Relaxed structures: Y2Rh3Au

One point defect at a time was put into Y2Rh3Au: Y vacancy; Y-on-Rh antisite; Y-on-Au antisite. The perfect cell has 24 atoms. Its lattice was held, and the atoms relaxed.

Y2Rh3Au (R-3m), relaxed in r2SCAN:
{"group": "R-3m", "cell": {"a": 5.388, "c": 13.069}, "sites": [["Au", "3a", 0, 0, 0], ["Rh", "9d", 0, 0.5, 0.5], ["Y", "6c", 0, 0, 0.3763]]}

Y2Rh3Au (R-3m), relaxed in PBEsol:
{"group": "R-3m", "cell": {"a": 5.345, "c": 12.981}, "sites": [["Au", "3a", 0, 0, 0], ["Rh", "9d", 0, 0.5, 0.5], ["Y", "6c", 0, 0, 0.3763]]}

Y2Rh3Au (R-3m), relaxed in r2SCAN+SOC:
{"group": "R-3m", "cell": {"a": 5.385, "c": 13.055}, "sites": [["Au", "3a", 0, 0, 0], ["Rh", "9d", 0, 0.5, 0.5], ["Y", "6c", 0, 0, 0.3761]]}

A neutral Y vacancy in Y2Rh3Au (R-3m), 24-atom cell, relaxed in r2SCAN:
{"group": "R3m", "cell": {"a": 10.775, "c": 13.069}, "sites": [["Au", "3a", 0, 0, 0.0003], ["Au", "9b", 0.1722, 0.3444, 0.3341], ["Rh", "9b", 0.0839, 0.1678, 0.1641], ["Rh", "9b", 0.1629, 0.0815, 0.8362], ["Rh", "18c", 0.0041, 0.2613, 0.5011], ["Y", "3a", 0, 0, 0.5685], ["Y", "9b", 0.1668, 0.3337, 0.7113], ["Y", "9b", 0.1896, 0.3793, 0.9706]]}

A neutral Y vacancy in Y2Rh3Au (R-3m), 24-atom cell, relaxed in PBEsol:
{"group": "R3m", "cell": {"a": 10.689, "c": 12.981}, "sites": [["Au", "3a", 0, 0, 0.9993], ["Au", "9b", 0.1703, 0.3407, 0.3344], ["Rh", "9b", 0.0838, 0.1675, 0.1636], ["Rh", "9b", 0.1633, 0.0817, 0.8349], ["Rh", "18c", 0.0033, 0.26, 0.5018], ["Y", "3a", 0, 0, 0.5748], ["Y", "9b", 0.0001, 0.5, 0.3776], ["Y", "9b", 0.187, 0.3739, 0.9691]]}

A neutral Y vacancy in Y2Rh3Au (R-3m), 24-atom cell, relaxed in r2SCAN+SOC:
{"group": "R3m", "cell": {"a": 10.77, "c": 13.055}, "sites": [["Au", "3a", 0, 0, 0.0001], ["Au", "9b", 0.1719, 0.3439, 0.3341], ["Rh", "9b", 0.0839, 0.1679, 0.1638], ["Rh", "9b", 0.163, 0.0815, 0.836], ["Rh", "18c", 0.004, 0.261, 0.5012], ["Y", "3a", 0, 0, 0.57], ["Y", "9b", 0.1668, 0.3336, 0.711], ["Y", "9b", 0.1894, 0.3789, 0.9705]]}

A neutral Y-on-Rh antisite in Y2Rh3Au (R-3m), 24-atom cell, relaxed in r2SCAN:
{"group": "C2/m", "cell": {"a": 10.706, "b": 10.775, "c": 7.595, "beta": 90.53}, "sites": [["Au", "4h", 0, 0.2466, 0.5], ["Au", "4i", 0.2466, 0.5, 0.9908], ["Rh", "2b", 0, 0.5, 0], ["Rh", "4f", 0.25, 0.25, 0.5], ["Rh", "8j", 0.1225, 0.3757, 0.7461], ["Rh", "8j", 0.1252, 0.1292, 0.7534], ["Y", "2a", 0, 0, 0], ["Y", "4i", 0.1193, 0.5, 0.378], ["Y", "4i", 0.1355, 0, 0.3959], ["Y", "8j", 0.1282, 0.2625, 0.1307]]}

A neutral Y-on-Rh antisite in Y2Rh3Au (R-3m), 24-atom cell, relaxed in PBEsol:
{"group": "C2/m", "cell": {"a": 10.629, "b": 10.689, "c": 7.537, "beta": 90.46}, "sites": [["Au", "4h", 0, 0.2474, 0.5], ["Au", "4i", 0.2464, 0.5, 0.9931], ["Rh", "2b", 0, 0.5, 0], ["Rh", "4f", 0.25, 0.25, 0.5], ["Rh", "8j", 0.123, 0.3756, 0.7471], ["Rh", "8j", 0.1255, 0.1285, 0.7522], ["Y", "2a", 0, 0, 0], ["Y", "4i", 0.1202, 0.5, 0.3784], ["Y", "4i", 0.1347, 0, 0.3943], ["Y", "8j", 0.1281, 0.262, 0.1306]]}

A neutral Y-on-Rh antisite in Y2Rh3Au (R-3m), 24-atom cell, relaxed in r2SCAN+SOC:
{"group": "C2/m", "cell": {"a": 10.696, "b": 10.77, "c": 7.59, "beta": 90.56}, "sites": [["Au", "4h", 0, 0.247, 0.5], ["Au", "4i", 0.2465, 0.5, 0.9914], ["Rh", "2b", 0, 0.5, 0], ["Rh", "4f", 0.25, 0.25, 0.5], ["Rh", "8j", 0.1227, 0.3756, 0.7465], ["Rh", "8j", 0.1251, 0.1291, 0.7529], ["Y", "2a", 0, 0, 0], ["Y", "4i", 0.1193, 0.5, 0.3779], ["Y", "4i", 0.135, 0, 0.3955], ["Y", "8j", 0.1285, 0.2624, 0.1309]]}

A neutral Y-on-Au antisite in Y2Rh3Au (R-3m), 24-atom cell, relaxed in r2SCAN:
{"group": "R-3m", "cell": {"a": 10.775, "c": 13.069}, "sites": [["Au", "9e", 0, 0.5, 0], ["Rh", "18g", 0, 0.2491, 0.5], ["Rh", "18h", 0.0863, 0.1725, 0.1626], ["Y", "3a", 0, 0, 0], ["Y", "6c", 0, 0, 0.3796], ["Y", "18h", 0.0125, 0.5062, 0.3773]]}

A neutral Y-on-Au antisite in Y2Rh3Au (R-3m), 24-atom cell, relaxed in PBEsol:
{"group": "R-3m", "cell": {"a": 10.689, "c": 12.981}, "sites": [["Au", "9e", 0, 0.5, 0], ["Rh", "18g", 0, 0.2495, 0.5], ["Rh", "18h", 0.0857, 0.1714, 0.1636], ["Y", "3a", 0, 0, 0], ["Y", "6c", 0, 0, 0.3795], ["Y", "18h", 0.0121, 0.5061, 0.3771]]}

A neutral Y-on-Au antisite in Y2Rh3Au (R-3m), 24-atom cell, relaxed in r2SCAN+SOC:
{"group": "R-3m", "cell": {"a": 10.77, "c": 13.055}, "sites": [["Au", "9e", 0, 0.5, 0], ["Rh", "18g", 0, 0.2491, 0.5], ["Rh", "18h", 0.0862, 0.1725, 0.163], ["Y", "3a", 0, 0, 0], ["Y", "6c", 0, 0, 0.3794], ["Y", "18h", 0.0126, 0.5063, 0.3771]]}
